Computed properties of Sr2PdLiN (P4/mmm)

Sr2PdLiN was derived from Sr2PdCuN (P4/mmm) by replacing Cu by Li.

Our DFT code relaxed the cell in PBEsol, with our DFT code's soft PAW datasets, plane waves to 420 eV, Gaussian smearing of 0.1 eV. A copy was also relaxed with the machine-learned potential PET-MAD-S 1.6, r2SCAN (our DFT code) and MS-B86bl (VASP).

Computing times, on virtual CPUs of a shared AMD EPYC server
Method | k-points | One run
PBEsol (our DFT code) | 7×7×9 | 17 s on 1 CPU
r2SCAN (our DFT code) | 7×7×9 | 31 s on 1 CPU
MS-B86bl (VASP) | 7×7×9 | not given
HSE12 (our DFT code) | 6×6×7 | 46 s on 2 CPUs
HSE06 (our DFT code) | 6×6×7 | 42 s on 2 CPUs
PET-MAD-S 1.6 | n/a | under 1 s on 1 CPU
One run is the wall time to compute the 5-atom cell from scratch, at fixed geometry with those k-points, plus any analysis of its bands, orbitals and charges, which differs between methods.

MS-B86bl is a meta-GGA “made simple”, meant for molecules on metals. The density of states is a broadened average over interpolated bands, and can be 20% or more from the value at the Fermi level itself.

The crystal is tetragonal, P4/mmm (No. 123), with a = 5.157 Å, c = 3.918 Å. Its sites are N 1d (1/2, 1/2, 1/2); Li 1c (1/2, 1/2, 0); Sr 2e (0, 1/2, 1/2); Pd 1a (0, 0, 0).

Property | PBEsol | PET-MAD-S 1.6 | r2SCAN | MS-B86bl
Formation energy (eV/atom) | −0.482 | −0.560 | −0.550 | −0.372
Volume per atom (Å³) | 20.84 | 21.44 | 21.46 | 22.26
Bulk modulus (GPa) | 51 | 49 | n/a | n/a
Density of states at E_F (states/eV per atom) | 0.15 | n/a | 0.09 | 0.12
Shear modulus (GPa) | 31 | 32 | n/a | n/a
Debye temperature from elasticity (K) | 305 | 312 | n/a | n/a
Highest phonon at Γ (cm⁻¹) | 598 | 602 | n/a | n/a

It has no band gap in PBEsol, and the states at the Fermi level are mainly N p.

At 0 K, PBEsol finds no imaginary vibration in a supercell of 80 atoms.